Relaxed structures: In2GaAlAs4

In In2GaAlAs4, every Ga atom was replaced by B, Sc or Sb. Each began in the structure of In2GaAlAs4, and the atoms and the lattice relaxed within its symmetry.

In2GaAlAs4 (R3m), relaxed in CAM-B3LYP:
{"group": "R3m", "cell": {"a": 4.158, "c": 40.899}, "sites": [["Al", "3a", 0, 0, 0.5], ["As", "3a", 0, 0, 0.1851], ["As", "3a", 0, 0, 0.4402], ["As", "3a", 0, 0, 0.6854], ["As", "3a", 0, 0, 0.9399], ["Ga", "3a", 0, 0, 0.9998], ["In", "3a", 0, 0, 0.2497], ["In", "3a", 0, 0, 0.7498]]}

In2BAlAs4 (R3m), relaxed in PBEsol:
{"group": "R3m", "cell": {"a": 4.004, "c": 39.904}, "sites": [["Al", "3a", 0, 0, 0.4997], ["As", "3a", 0, 0, 0.0533], ["As", "3a", 0, 0, 0.3203], ["As", "3a", 0, 0, 0.5605], ["As", "3a", 0, 0, 0.8125], ["B", "3a", 0, 0, 0.0021], ["In", "3a", 0, 0, 0.2545], ["In", "3a", 0, 0, 0.7471]]}

In2BAlAs4 (R3m), relaxed in HSE06:
{"group": "R3m", "cell": {"a": 4.018, "c": 39.972}, "sites": [["Al", "3a", 0, 0, 0.5003], ["As", "3a", 0, 0, 0.1875], ["As", "3a", 0, 0, 0.4395], ["As", "3a", 0, 0, 0.6799], ["As", "3a", 0, 0, 0.9464], ["B", "3a", 0, 0, 0.9977], ["In", "3a", 0, 0, 0.2529], ["In", "3a", 0, 0, 0.7458]]}

In2ScAlAs4 (R3m), relaxed in PBEsol:
{"group": "R3m", "cell": {"a": 4.213, "c": 41.627}, "sites": [["Al", "3a", 0, 0, 0.5], ["As", "3a", 0, 0, 0.1836], ["As", "3a", 0, 0, 0.441], ["As", "3a", 0, 0, 0.6888], ["As", "3a", 0, 0, 0.9371], ["In", "3a", 0, 0, 0.2471], ["In", "3a", 0, 0, 0.7519], ["Sc", "3a", 0, 0, 0.0004]]}

In2ScAlAs4 (R3m), relaxed in CAM-B3LYP:
{"group": "R3m", "cell": {"a": 4.23, "c": 41.77}, "sites": [["Al", "3a", 0, 0, 0.4998], ["As", "3a", 0, 0, 0.1838], ["As", "3a", 0, 0, 0.441], ["As", "3a", 0, 0, 0.689], ["As", "3a", 0, 0, 0.9367], ["In", "3a", 0, 0, 0.2472], ["In", "3a", 0, 0, 0.7522], ["Sc", "3a", 0, 0, 0.0004]]}

In2ScAlAs4 (R3m), relaxed in HSE06:
{"group": "R3m", "cell": {"a": 4.234, "c": 41.808}, "sites": [["Al", "3a", 0, 0, 0.5001], ["As", "3a", 0, 0, 0.0632], ["As", "3a", 0, 0, 0.3109], ["As", "3a", 0, 0, 0.5589], ["As", "3a", 0, 0, 0.8164], ["In", "3a", 0, 0, 0.2478], ["In", "3a", 0, 0, 0.7529], ["Sc", "3a", 0, 0, 0.9997]]}

In2SbAlAs4 (R3m), unstable to distortion according to a learned potential, relaxed in PBEsol:
{"group": "R3m", "cell": {"a": 4.485, "c": 38.063}, "sites": [["Al", "3a", 0, 0, 0.5009], ["As", "3a", 0, 0, 0.1831], ["As", "3a", 0, 0, 0.4364], ["As", "3a", 0, 0, 0.68], ["As", "3a", 0, 0, 0.9387], ["In", "3a", 0, 0, 0.2528], ["In", "3a", 0, 0, 0.7501], ["Sb", "3a", 0, 0, 0.0079]]}

In2SbAlAs4 (R3m), unstable to distortion according to a learned potential, relaxed in HSE06:
{"group": "R3m", "cell": {"a": 4.49, "c": 38.438}, "sites": [["Al", "3a", 0, 0, 0.5005], ["As", "3a", 0, 0, 0.1836], ["As", "3a", 0, 0, 0.4366], ["As", "3a", 0, 0, 0.6802], ["As", "3a", 0, 0, 0.9391], ["In", "3a", 0, 0, 0.2527], ["In", "3a", 0, 0, 0.7499], ["Sb", "3a", 0, 0, 0.0073]]}

In2ScAlAs4 (R3m), held on the lattice of In2GaAlAs4, relaxed in r2SCAN:
{"group": "R3m", "cell": {"a": 4.163, "c": 40.901}, "sites": [["Al", "3a", 0, 0, 0.5002], ["As", "3a", 0, 0, 0.1833], ["As", "3a", 0, 0, 0.4413], ["As", "3a", 0, 0, 0.6889], ["As", "3a", 0, 0, 0.9369], ["In", "3a", 0, 0, 0.247], ["In", "3a", 0, 0, 0.7521], ["Sc", "3a", 0, 0, 0.0004]]}

In2ScAlAs4 (R3m), held on the lattice of In2GaAlAs4, relaxed in PBEsol:
{"group": "R3m", "cell": {"a": 4.155, "c": 40.774}, "sites": [["Al", "3a", 0, 0, 0.5003], ["As", "3a", 0, 0, 0.1833], ["As", "3a", 0, 0, 0.4411], ["As", "3a", 0, 0, 0.6887], ["As", "3a", 0, 0, 0.9371], ["In", "3a", 0, 0, 0.2471], ["In", "3a", 0, 0, 0.752], ["Sc", "3a", 0, 0, 0.0005]]}

In2ScAlAs4 (R3m), held on the lattice of In2GaAlAs4, relaxed in HSE06:
{"group": "R3m", "cell": {"a": 4.167, "c": 40.919}, "sites": [["Al", "3a", 0, 0, 0.5002], ["As", "3a", 0, 0, 0.1833], ["As", "3a", 0, 0, 0.4412], ["As", "3a", 0, 0, 0.689], ["As", "3a", 0, 0, 0.9367], ["In", "3a", 0, 0, 0.247], ["In", "3a", 0, 0, 0.7523], ["Sc", "3a", 0, 0, 0.0003]]}
